Computed properties of Ag2GeS3 (Cc)

This crystal was built from Cu2GeS3 (Cc) by replacing Cu by Ag.

Our DFT code relaxed the cell in PBE, with our DFT code's soft PAW datasets, plane waves to 420 eV, Gaussian smearing of 0.02 eV. That geometry also served for the hybrid HSE06 (our DFT code). A copy was also relaxed with r2SCAN (our DFT code).

Computing times, on virtual CPUs of a shared Intel Xeon (Granite Rapids) server
Method | k-points | One run
PBE (our DFT code) | 5×5×4 | 4 min on 1 CPU
r2SCAN (our DFT code) | 5×5×4 | 86 s on 2 CPUs
HSE06 (our DFT code) | 3×3×2 | 5.9 min on 2 CPUs
One run is the wall time to compute the 12-atom cell from scratch, at fixed geometry with those k-points, plus any analysis of its bands, orbitals and charges, which differs between methods.

The formation energy's elemental references include the S8 molecule.

Property | PBE | HSE06 | r2SCAN
Band gap (eV) | 0.30 | 1.29 | 0.88
Formation energy (eV/atom) | −0.230 | n/a | −0.314
Volume per atom (Å³) | 22.91 | n/a | 22.23
Harmonic-mean electron mass (m_e) | 0.094 | n/a | n/a

In PBE the gap is direct; the valence edge is mainly S p and Ag d; the conduction edge is mainly Ag s, S p and S s. Local-orbital PBEsol+D3(BJ) in the program SIESTA has no result, as its relaxation didn't settle in 14 steps. The machine-learned potential PET-OMat-S+D3(BJ) has no result, as it relaxes the crystal to another structure.

The crystal is monoclinic (Cc). Its primitive cell in fractional coordinates:
a, b, c = 7.064, 7.064, 6.774 Å; α, β, γ = 97.87°, 97.87°, 122.01°
S 0.7267 0.2722 0.4674
S 0.2722 0.7267 0.9674
S 0.0638 0.8984 0.4714
S 0.8984 0.0638 0.9714
S 0.5838 0.4458 0.0203
S 0.4458 0.5838 0.5203
Ag 0.2116 0.0248 0.8666
Ag 0.8502 0.3646 0.8541
Ag 0.0248 0.2116 0.3666
Ag 0.3646 0.8502 0.3541
Ge 0.5643 0.7257 0.8852
Ge 0.7257 0.5643 0.3852

Ag has 4 S at 2.52 to 2.64 Å; Ge has 4 S at 2.21 to 2.38 Å.